Relaxed structures: RhPt3

Biaxial strain was applied to RhPt3 in the (001) plane. Positive strain is tensile. The atoms and the rest of the lattice relaxed, so that the only stress is the imposed one.

RhPt3 (Pm-3m), relaxed in vdW-DF-cx (VASP):
{"group": "Pm-3m", "cell": {"a": 3.894}, "sites": [["Pt", "3d", 0, 0, 0.5], ["Rh", "1b", 0.5, 0.5, 0.5]]}

RhPt3 (Pm-3m), relaxed in r2SCAN-L (VASP):
{"group": "Pm-3m", "cell": {"a": 3.939}, "sites": [["Pt", "3d", 0, 0, 0.5], ["Rh", "1b", 0.5, 0.5, 0.5]]}

RhPt3 (Pm-3m), relaxed in LAK (VASP):
{"group": "Pm-3m", "cell": {"a": 3.971}, "sites": [["Pt", "3d", 0, 0, 0.5], ["Rh", "1b", 0.5, 0.5, 0.5]]}

RhPt3 (Pm-3m), relaxed in HISS (our DFT code):
{"group": "Pm-3m", "cell": {"a": 3.879}, "sites": [["Pt", "3d", 0, 0, 0.5], ["Rh", "1b", 0.5, 0.5, 0.5]]}

RhPt3 (Pm-3m), relaxed in HSE06 (our DFT code):
{"group": "Pm-3m", "cell": {"a": 3.891}, "sites": [["Pt", "3d", 0, 0, 0.5], ["Rh", "1b", 0.5, 0.5, 0.5]]}

RhPt3 (Pm-3m), -1.2% biaxial strain in the (001) plane, relaxed in r2SCAN (our DFT code):
{"group": "P4/mmm", "cell": {"a": 3.859, "c": 3.965}, "sites": [["Pt", "1b", 0, 0, 0.5], ["Pt", "2f", 0, 0.5, 0], ["Rh", "1d", 0.5, 0.5, 0.5]]}

RhPt3 (Pm-3m), -1.2% biaxial strain in the (001) plane, relaxed in PBEsol (our DFT code):
{"group": "P4/mmm", "cell": {"a": 3.837, "c": 3.941}, "sites": [["Pt", "1b", 0, 0, 0.5], ["Pt", "2f", 0, 0.5, 0], ["Rh", "1d", 0.5, 0.5, 0.5]]}

RhPt3 (Pm-3m), -1.2% biaxial strain in the (001) plane, relaxed in vdW-DF-cx (VASP):
{"group": "P4/mmm", "cell": {"a": 3.847, "c": 3.952}, "sites": [["Pt", "1b", 0, 0, 0.5], ["Pt", "2f", 0, 0.5, 0], ["Rh", "1d", 0.5, 0.5, 0.5]]}

RhPt3 (Pm-3m), -1.2% biaxial strain in the (001) plane, relaxed in r2SCAN-L (VASP):
{"group": "P4/mmm", "cell": {"a": 3.891, "c": 3.998}, "sites": [["Pt", "1b", 0, 0, 0.5], ["Pt", "2f", 0, 0.5, 0], ["Rh", "1d", 0.5, 0.5, 0.5]]}

RhPt3 (Pm-3m), -1.2% biaxial strain in the (001) plane, relaxed in LAK (VASP):
{"group": "P4/mmm", "cell": {"a": 3.923, "c": 4.031}, "sites": [["Pt", "1b", 0, 0, 0.5], ["Pt", "2f", 0, 0.5, 0], ["Rh", "1d", 0.5, 0.5, 0.5]]}

RhPt3 (Pm-3m), -1.2% biaxial strain in the (001) plane, relaxed in HISS (our DFT code):
{"group": "P4/mmm", "cell": {"a": 3.832, "c": 3.942}, "sites": [["Pt", "1b", 0, 0, 0.5], ["Pt", "2f", 0, 0.5, 0], ["Rh", "1d", 0.5, 0.5, 0.5]]}

RhPt3 (Pm-3m), +1.2% biaxial strain in the (001) plane, relaxed in r2SCAN (our DFT code):
{"group": "P4/mmm", "cell": {"a": 3.953, "c": 3.847}, "sites": [["Pt", "1b", 0, 0, 0.5], ["Pt", "2f", 0, 0.5, 0], ["Rh", "1d", 0.5, 0.5, 0.5]]}

RhPt3 (Pm-3m), +1.2% biaxial strain in the (001) plane, relaxed in PBEsol (our DFT code):
{"group": "P4/mmm", "cell": {"a": 3.93, "c": 3.826}, "sites": [["Pt", "1b", 0, 0, 0.5], ["Pt", "2f", 0, 0.5, 0], ["Rh", "1d", 0.5, 0.5, 0.5]]}

RhPt3 (Pm-3m), +1.2% biaxial strain in the (001) plane, relaxed in vdW-DF-cx (VASP):
{"group": "P4/mmm", "cell": {"a": 3.941, "c": 3.835}, "sites": [["Pt", "1b", 0, 0, 0.5], ["Pt", "2f", 0, 0.5, 0], ["Rh", "1d", 0.5, 0.5, 0.5]]}

RhPt3 (Pm-3m), +1.2% biaxial strain in the (001) plane, relaxed in r2SCAN-L (VASP):
{"group": "P4/mmm", "cell": {"a": 3.986, "c": 3.879}, "sites": [["Pt", "1b", 0, 0, 0.5], ["Pt", "2f", 0, 0.5, 0], ["Rh", "1d", 0.5, 0.5, 0.5]]}

RhPt3 (Pm-3m), +1.2% biaxial strain in the (001) plane, relaxed in LAK (VASP):
{"group": "P4/mmm", "cell": {"a": 4.018, "c": 3.911}, "sites": [["Pt", "1b", 0, 0, 0.5], ["Pt", "2f", 0, 0.5, 0], ["Rh", "1d", 0.5, 0.5, 0.5]]}

RhPt3 (Pm-3m), +1.2% biaxial strain in the (001) plane, relaxed in HISS (our DFT code):
{"group": "P4/mmm", "cell": {"a": 3.925, "c": 3.8}, "sites": [["Pt", "1b", 0, 0, 0.5], ["Pt", "2f", 0, 0.5, 0], ["Rh", "1d", 0.5, 0.5, 0.5]]}

RhPt3 (Pm-3m), +2.4% biaxial strain in the (001) plane, relaxed in r2SCAN (our DFT code):
{"group": "P4/mmm", "cell": {"a": 4.0, "c": 3.786}, "sites": [["Pt", "1b", 0, 0, 0.5], ["Pt", "2f", 0, 0.5, 0], ["Rh", "1d", 0.5, 0.5, 0.5]]}

RhPt3 (Pm-3m), +2.4% biaxial strain in the (001) plane, relaxed in PBEsol (our DFT code):
{"group": "P4/mmm", "cell": {"a": 3.977, "c": 3.767}, "sites": [["Pt", "1b", 0, 0, 0.5], ["Pt", "2f", 0, 0.5, 0], ["Rh", "1d", 0.5, 0.5, 0.5]]}

RhPt3 (Pm-3m), +2.4% biaxial strain in the (001) plane, relaxed in vdW-DF-cx (VASP):
{"group": "P4/mmm", "cell": {"a": 3.988, "c": 3.776}, "sites": [["Pt", "1b", 0, 0, 0.5], ["Pt", "2f", 0, 0.5, 0], ["Rh", "1d", 0.5, 0.5, 0.5]]}

RhPt3 (Pm-3m), +2.4% biaxial strain in the (001) plane, relaxed in r2SCAN-L (VASP):
{"group": "P4/mmm", "cell": {"a": 4.033, "c": 3.818}, "sites": [["Pt", "1b", 0, 0, 0.5], ["Pt", "2f", 0, 0.5, 0], ["Rh", "1d", 0.5, 0.5, 0.5]]}

RhPt3 (Pm-3m), +2.4% biaxial strain in the (001) plane, relaxed in LAK (VASP):
{"group": "P4/mmm", "cell": {"a": 4.066, "c": 3.848}, "sites": [["Pt", "1b", 0, 0, 0.5], ["Pt", "2f", 0, 0.5, 0], ["Rh", "1d", 0.5, 0.5, 0.5]]}

RhPt3 (Pm-3m), +2.4% biaxial strain in the (001) plane, relaxed in HISS (our DFT code):
{"group": "P4/mmm", "cell": {"a": 3.972, "c": 3.726}, "sites": [["Pt", "1b", 0, 0, 0.5], ["Pt", "2f", 0, 0.5, 0], ["Rh", "1d", 0.5, 0.5, 0.5]]}

RhPt3 (Pm-3m), +2.4% biaxial strain in the (001) plane, relaxed in HSE06 (our DFT code):
{"group": "P4/mmm", "cell": {"a": 3.984, "c": 3.75}, "sites": [["Pt", "1b", 0, 0, 0.5], ["Pt", "2f", 0, 0.5, 0], ["Rh", "1d", 0.5, 0.5, 0.5]]}

RhPt3 (Pm-3m), +2.4% biaxial strain in the (001) plane, other dimensions held, relaxed in r2SCAN (our DFT code):
{"group": "P4/mmm", "cell": {"a": 4.0, "c": 3.906}, "sites": [["Pt", "1b", 0, 0, 0.5], ["Pt", "2f", 0, 0.5, 0], ["Rh", "1d", 0.5, 0.5, 0.5]]}

RhPt3 (Pm-3m), +2.4% biaxial strain in the (001) plane, other dimensions held, relaxed in PBEsol (our DFT code):
{"group": "P4/mmm", "cell": {"a": 3.977, "c": 3.884}, "sites": [["Pt", "1b", 0, 0, 0.5], ["Pt", "2f", 0, 0.5, 0], ["Rh", "1d", 0.5, 0.5, 0.5]]}

RhPt3 (Pm-3m), +2.4% biaxial strain in the (001) plane, other dimensions held, relaxed in vdW-DF-cx (VASP):
{"group": "P4/mmm", "cell": {"a": 3.988, "c": 3.894}, "sites": [["Pt", "1b", 0, 0, 0.5], ["Pt", "2f", 0, 0.5, 0], ["Rh", "1d", 0.5, 0.5, 0.5]]}

RhPt3 (Pm-3m), +2.4% biaxial strain in the (001) plane, other dimensions held, relaxed in r2SCAN-L (VASP):
{"group": "P4/mmm", "cell": {"a": 4.033, "c": 3.939}, "sites": [["Pt", "1b", 0, 0, 0.5], ["Pt", "2f", 0, 0.5, 0], ["Rh", "1d", 0.5, 0.5, 0.5]]}

RhPt3 (Pm-3m), +2.4% biaxial strain in the (001) plane, other dimensions held, relaxed in LAK (VASP):
{"group": "P4/mmm", "cell": {"a": 4.066, "c": 3.971}, "sites": [["Pt", "1b", 0, 0, 0.5], ["Pt", "2f", 0, 0.5, 0], ["Rh", "1d", 0.5, 0.5, 0.5]]}

RhPt3 (Pm-3m), +2.4% biaxial strain in the (001) plane, other dimensions held, relaxed in HISS (our DFT code):
{"group": "P4/mmm", "cell": {"a": 3.972, "c": 3.879}, "sites": [["Pt", "1b", 0, 0, 0.5], ["Pt", "2f", 0, 0.5, 0], ["Rh", "1d", 0.5, 0.5, 0.5]]}
